Tetragonal Ca6As2Cl3Br3 from first principles

The starting structure is that of Ca3AsCl3 (Pm-3m), with half of the Cl replaced by Br in one ordered arrangement.

How was it computed?
GPAW relaxed the cell in PBEsol, with GPAW's PBE PAW data sets, plane waves to 500 eV, Gaussian smearing of 0.02 eV. That geometry also served for the hybrid PBE0 (VASP). A copy was also relaxed with the machine-learned potential PET-OMAD-S.

Computing times, on virtual CPUs of a shared server
Method | k-points | One run
PBEsol (GPAW) | 4×4×2 | 5.5 min on 4 CPUs
PBE0 (VASP) | 3×3×1 | not given
PET-OMAD-S | n/a | under 1 s on 1 CPU
One run is the wall time to compute the 14-atom cell from scratch, at fixed geometry with those k-points, plus any analysis of its bands, orbitals and charges, which differs between methods.

The formation energy's elemental references include the Br2 molecule.

Where are the atoms?
The crystal is tetragonal (P-4m2). Its primitive cell in extended XYZ format, in Å:
14
Lattice="0 -5.7814 0 5.7814 0 0 0 0 11.5459" pbc="T T T"
Cl 2.891 0 2.882
Cl 2.891 -2.891 0
Cl 0 -2.891 8.664
Ca 0 0 2.886
Ca 0 -2.891 11.467
Ca 2.891 0 0.079
Ca 0 0 8.66
Ca 0 -2.891 5.862
Ca 2.891 0 5.684
As 0 0 0
As 0 0 5.773
Br 0 -2.891 2.886
Br 2.891 0 8.66
Br 2.891 -2.891 5.773

What does the calculation predict?
Property | PBEsol | PBE0 | PET-OMAD-S
Band gap (eV) | 1.59 | 3.26 | n/a
Formation energy (eV/atom) | −1.972 | n/a | −1.964
Volume per atom (Å³) | 27.57 | n/a | 27.49
Bulk modulus (GPa) | n/a | n/a | 39

In PBEsol the gap is direct; the valence edge is mainly As p; the conduction edge is mainly Ca d.

What is known of its stability?
At 0 K, PET-OMAD-S finds no imaginary vibration in a supercell of 56 atoms.